Relaxed structures: Nb6Cu7

Films of Nb6Cu7 with (10-11) faces were cut to different thicknesses. Each has the bulk's composition, and bare surfaces. The in-plane lattice was held at the bulk's, and all atoms relaxed.

The (10-11) surface of Nb6Cu7 (R-3m), 4.2 Å film, relaxed in r2SCAN:
13
Lattice="9.309 -0.0003 0 -1.3101 4.7622 0 0 0 16.8071" pbc="T T F"
Cu 6.155 1.693 6.856
Nb 3.889 3.631 6.855
Nb 6.731 4.413 7.443
Nb 3.761 1.035 7.64
Cu 1.172 1.625 7.769
Cu 0.528 3.966 7.769
Cu 7.999 2.201 8.404
Cu 6.161 0.436 9.038
Cu 5.517 2.777 9.038
Nb 2.928 3.367 9.167
Nb 7.957 4.75 9.364
Nb 2.8 0.77 9.952
Cu 0.534 2.708 9.951

The (10-11) surface of Nb6Cu7 (R-3m), 4.2 Å film, relaxed in PBEsol:
13
Lattice="9.2453 0 0 -1.301 4.729 0 0 0 16.8071" pbc="T T F"
Cu 6.121 1.684 6.843
Nb 3.879 3.61 6.868
Nb 6.681 4.382 7.439
Nb 3.754 1.033 7.645
Cu 1.166 1.61 7.773
Cu 0.524 3.942 7.773
Cu 7.944 2.186 8.404
Cu 6.119 0.429 9.034
Cu 5.478 2.761 9.034
Nb 2.89 3.338 9.162
Nb 7.906 4.719 9.368
Nb 2.765 0.761 9.939
Cu 0.522 2.687 9.964

The (10-11) surface of Nb6Cu7 (R-3m), 8.4 Å film, relaxed in r2SCAN:
26
Lattice="9.309 -0.0003 0 -1.3101 4.7622 0 0 0 21.0008" pbc="T T F"
Cu 6.225 1.713 6.715
Nb 4.495 3.798 6.693
Nb 6.941 4.471 7.174
Nb 3.816 1.05 7.774
Cu 1.043 1.55 7.924
Cu 0.379 3.963 7.924
Cu 7.993 2.199 8.326
Cu 6.291 0.46 8.895
Cu 5.641 2.823 8.895
Nb 2.971 3.379 9.093
Nb 7.505 4.626 9.83
Cu 0.374 2.664 10.031
Nb 2.202 0.606 10.181
Nb 4.488 1.235 10.82
Cu 5.005 3.938 10.97
Nb 7.183 1.976 11.171
Nb 2.408 3.224 11.908
Cu 0.398 1.381 12.106
Cu -0.262 3.78 12.106
Cu 6.695 4.403 12.674
Cu 5.647 0.29 13.076
Cu 5 2.639 13.076
Nb 2.873 0.79 13.227
Nb 7.747 2.131 13.826
Cu 0.464 0.128 14.286
Nb 0.884 2.805 14.307

The (10-11) surface of Nb6Cu7 (R-3m), 8.4 Å film, relaxed in PBEsol:
26
Lattice="9.2453 0 0 -1.301 4.729 0 0 0 21.0008" pbc="T T F"
Cu 6.176 1.699 6.724
Nb 4.408 3.756 6.738
Nb 6.888 4.438 7.208
Nb 3.794 1.044 7.795
Cu 1.046 1.542 7.925
Cu 0.387 3.939 7.925
Cu 7.937 2.183 8.342
Cu 6.248 0.455 8.907
Cu 5.601 2.804 8.907
Nb 2.943 3.353 9.11
Nb 7.469 4.598 9.828
Cu 0.375 2.647 10.027
Nb 2.184 0.601 10.176
Nb 4.459 1.227 10.825
Cu 4.968 3.91 10.974
Nb 7.118 1.958 11.172
Nb 2.399 3.203 11.891
Cu 0.396 1.372 12.094
Cu -0.259 3.752 12.094
Cu 6.651 4.373 12.659
Cu 5.597 0.286 13.076
Cu 4.956 2.617 13.076
Nb 2.849 0.784 13.206
Nb 7.699 2.118 13.793
Cu 0.467 0.129 14.276
Nb 0.934 2.8 14.263

The (10-11) surface of Nb6Cu7 (R-3m), 12.6 Å film, relaxed in r2SCAN:
39
Lattice="9.309 -0.0003 0 -1.3101 4.7622 0 0 0 25.1944" pbc="T T F"
Nb 4.548 3.812 6.64
Cu 6.223 1.712 6.684
Nb 6.954 4.474 7.127
Nb 3.802 1.046 7.792
Cu 1.053 1.553 7.939
Cu 0.389 3.966 7.939
Cu 8.007 2.203 8.301
Cu 6.315 0.461 8.853
Cu 5.662 2.834 8.853
Nb 2.989 3.384 9.029
Nb 7.539 4.635 9.791
Cu 0.378 2.665 10.06
Nb 2.189 0.602 10.224
Nb 4.507 1.24 10.739
Cu 5.006 3.938 10.918
Nb 7.23 1.989 11.086
Nb 2.446 3.234 11.847
Cu 0.38 1.386 12.158
Cu -0.275 3.765 12.158
Cu 6.689 4.401 12.597
Cu 5.654 0.276 13.036
Cu 4.999 2.655 13.036
Nb 2.933 0.807 13.348
Nb 7.459 2.052 14.108
Cu 0.373 0.103 14.276
Nb 0.872 2.801 14.456
Nb 3.191 3.439 14.971
Cu 5.001 1.376 15.135
Nb 5.839 4.168 15.404
Nb 2.39 0.658 16.165
Cu -0.283 1.207 16.342
Cu -0.936 3.58 16.342
Cu 6.681 1.838 16.893
Cu 4.99 0.075 17.255
Cu 4.326 2.488 17.255
Nb 1.577 2.995 17.402
Nb 6.424 4.329 18.067
Cu 8.465 2.329 18.51
Nb 0.831 0.229 18.555

The (10-11) surface of Nb6Cu7 (R-3m), 12.6 Å film, relaxed in PBEsol:
39
Lattice="9.2453 0 0 -1.301 4.729 0 0 0 25.1944" pbc="T T F"
Cu 6.174 1.698 6.707
Nb 4.465 3.772 6.7
Nb 6.906 4.443 7.179
Nb 3.781 1.04 7.825
Cu 1.055 1.544 7.958
Cu 0.395 3.942 7.958
Cu 7.95 2.187 8.329
Cu 6.268 0.457 8.877
Cu 5.62 2.814 8.877
Nb 2.959 3.357 9.066
Nb 7.492 4.604 9.816
Cu 0.374 2.646 10.072
Nb 2.171 0.597 10.236
Nb 4.476 1.231 10.758
Cu 4.966 3.91 10.932
Nb 7.163 1.971 11.099
Nb 2.435 3.213 11.855
Cu 0.38 1.379 12.157
Cu -0.269 3.738 12.157
Cu 6.643 4.371 12.597
Cu 5.612 0.275 13.038
Cu 4.963 2.634 13.038
Nb 2.908 0.8 13.34
Nb 7.425 2.043 14.095
Cu 0.377 0.104 14.262
Nb 0.866 2.782 14.437
Nb 3.171 3.416 14.958
Cu 4.968 1.367 15.123
Nb 5.795 4.138 15.378
Nb 2.384 0.656 16.129
Cu -0.278 1.2 16.317
Cu -0.926 3.556 16.317
Cu 6.638 1.826 16.866
Cu 4.948 0.071 17.236
Cu 4.288 2.47 17.236
Nb 1.562 2.973 17.369
Nb 6.381 4.299 18.015
Nb 0.877 0.241 18.494
Cu 8.414 2.315 18.487
